Relaxed structures: NiCuSb2

Films of NiCuSb2 with (10-10) faces were cut to different thicknesses. Each has the bulk's composition, and bare surfaces. The in-plane lattice was held at the bulk's, and all atoms relaxed.

NiCuSb2 (P-3m1), relaxed in r2SCAN (VASP):
{"group": "P-3m1", "cell": {"a": 4.063, "c": 5.109}, "sites": [["Cu", "1a", 0, 0, 0], ["Ni", "1b", 0, 0, 0.5], ["Sb", "2d", "1/3", "2/3", 0.2742]]}

NiCuSb2 (P-3m1), relaxed in AM05 (SIESTA):
{"group": "P-3m1", "cell": {"a": 4.064, "c": 5.048}, "sites": [["Cu", "1a", 0, 0, 0], ["Ni", "1b", 0, 0, 0.5], ["Sb", "2d", "1/3", "2/3", 0.2718]]}

The (10-10) surface of NiCuSb2 (P-3m1), 3.5 Å film, relaxed in r2SCAN (VASP):
4
Lattice="4.0633 0 0 0 5.1078 0 0 0 15.3361" pbc="T T F"
Sb 0 1.414 6.692
Cu 2.032 0 7.668
Ni 2.032 2.554 7.668
Sb 0 3.694 8.644

The (10-10) surface of NiCuSb2 (P-3m1), 3.5 Å film, relaxed in PBEsol (VASP):
4
Lattice="4.046 0 0 0 5.0459 0 0 0 15.3361" pbc="T T F"
Sb 0 1.382 6.688
Cu 2.023 0 7.668
Ni 2.023 2.523 7.668
Sb 0 3.664 8.648

The (10-10) surface of NiCuSb2 (P-3m1), 3.5 Å film, relaxed in AM05 (SIESTA):
4
Lattice="4.0647 0 0 0 5.0475 0 0 0 15.3361" pbc="T T F"
Sb 0 1.412 6.652
Cu 2.032 0 7.668
Ni 2.032 2.524 7.668
Sb 0 3.635 8.684

The (10-10) surface of NiCuSb2 (P-3m1), 7.0 Å film, relaxed in r2SCAN (VASP):
8
Lattice="4.0633 0 0 0 5.1078 0 0 0 18.8401" pbc="T T F"
Sb 0 1.378 6.592
Cu 2.032 5.075 7.698
Ni 2.032 2.421 7.819
Sb 0 3.707 8.586
Sb 2.032 1.401 10.254
Ni 0 2.687 11.021
Cu 0 0.033 11.142
Sb 2.032 3.73 12.248

The (10-10) surface of NiCuSb2 (P-3m1), 7.0 Å film, relaxed in PBEsol (VASP):
8
Lattice="4.046 0 0 0 5.0459 0 0 0 18.8401" pbc="T T F"
Sb 0 1.372 6.612
Cu 2.023 5.019 7.698
Ni 2.023 2.419 7.81
Sb 0 3.688 8.633
Sb 2.023 1.358 10.207
Ni 0 2.626 11.031
Cu 0 0.027 11.142
Sb 2.023 3.674 12.229

The (10-10) surface of NiCuSb2 (P-3m1), 7.0 Å film, relaxed in AM05 (SIESTA):
8
Lattice="4.0647 0 0 0 5.0475 0 0 0 18.8401" pbc="T T F"
Sb 0 1.414 6.563
Cu 2.032 5.02 7.661
Ni 2.032 2.424 7.798
Sb 0 3.69 8.653
Sb 2.032 1.358 10.187
Ni 0 2.624 11.042
Cu 0 0.028 11.179
Sb 2.032 3.634 12.277

The (10-10) surface of NiCuSb2 (P-3m1), 10.5 Å film, relaxed in r2SCAN (VASP):
12
Lattice="4.0633 0 0 0 5.1078 0 0 0 22.3442" pbc="T T F"
Sb 0 1.316 6.641
Cu 2.032 5.02 7.713
Ni 2.032 2.39 7.815
Sb 0 3.662 8.651
Sb 2.032 1.338 10.125
Cu 0 0 11.172
Ni 0 2.554 11.172
Sb 2.032 3.77 12.219
Sb 0 1.446 13.693
Ni 2.032 2.717 14.53
Cu 2.032 0.088 14.632
Sb 0 3.792 15.703

The (10-10) surface of NiCuSb2 (P-3m1), 10.5 Å film, relaxed in PBEsol (VASP):
12
Lattice="4.046 0 0 0 5.0459 0 0 0 22.3442" pbc="T T F"
Sb 0 1.317 6.669
Cu 2.023 4.97 7.708
Ni 2.023 2.397 7.814
Sb 0 3.65 8.702
Sb 2.023 1.322 10.111
Cu 0 0 11.172
Ni 0 2.523 11.172
Sb 2.023 3.724 12.234
Sb 0 1.396 13.643
Ni 2.023 2.649 14.53
Cu 2.023 0.076 14.636
Sb 0 3.729 15.675

The (10-10) surface of NiCuSb2 (P-3m1), 10.5 Å film, relaxed in AM05 (SIESTA):
12
Lattice="4.0647 0 0 0 5.0475 0 0 0 22.3442" pbc="T T F"
Sb 0 1.354 6.619
Cu 2.032 4.975 7.675
Ni 2.032 2.406 7.792
Sb 0 3.653 8.71
Sb 2.032 1.33 10.094
Cu 0 0 11.172
Ni 0 2.524 11.172
Sb 2.032 3.718 12.25
Sb 0 1.394 13.635
Ni 2.032 2.641 14.552
Cu 2.032 0.072 14.669
Sb 0 3.693 15.726

The (10-10) surface of NiCuSb2 (P-3m1), 14.0 Å film, relaxed in r2SCAN (VASP):
16
Lattice="4.0633 0 0 0 5.1078 0 0 0 25.8483" pbc="T T F"
Sb 0 1.341 6.646
Cu 2.032 5.027 7.727
Ni 2.032 2.406 7.807
Sb 0 3.658 8.683
Sb 2.032 1.326 10.1
Ni 0 2.523 11.182
Cu 0 5.075 11.172
Sb 2.032 3.713 12.29
Sb 0 1.395 13.558
Cu 2.032 0.033 14.677
Ni 2.032 2.585 14.666
Sb 0 3.782 15.748
Sb 2.032 1.45 17.165
Ni 0 2.701 18.041
Cu 0 0.08 18.121
Sb 2.032 3.767 19.203

The (10-10) surface of NiCuSb2 (P-3m1), 14.0 Å film, relaxed in PBEsol (VASP):
16
Lattice="4.046 0 0 0 5.0459 0 0 0 25.8483" pbc="T T F"
Sb 0 1.341 6.684
Cu 2.023 4.981 7.733
Ni 2.023 2.411 7.82
Sb 0 3.649 8.733
Sb 2.023 1.313 10.097
Ni 0 2.502 11.186
Cu 0 5.024 11.182
Sb 2.023 3.68 12.305
Sb 0 1.366 13.543
Cu 2.023 0.022 14.666
Ni 2.023 2.544 14.663
Sb 0 3.733 15.751
Sb 2.023 1.397 17.115
Ni 0 2.635 18.029
Cu 0 0.065 18.116
Sb 2.023 3.705 19.164

The (10-10) surface of NiCuSb2 (P-3m1), 14.0 Å film, relaxed in AM05 (SIESTA):
16
Lattice="4.0647 0 0 0 5.0475 0 0 0 25.8483" pbc="T T F"
Sb 0 1.378 6.627
Cu 2.032 4.985 7.692
Ni 2.032 2.42 7.795
Sb 0 3.653 8.735
Sb 2.032 1.322 10.079
Ni 0 2.504 11.181
Cu 0 5.025 11.173
Sb 2.032 3.68 12.307
Sb 0 1.367 13.541
Cu 2.032 0.023 14.675
Ni 2.032 2.544 14.667
Sb 0 3.726 15.769
Sb 2.032 1.394 17.113
Ni 0 2.627 18.053
Cu 0 0.062 18.157
Sb 2.032 3.669 19.221
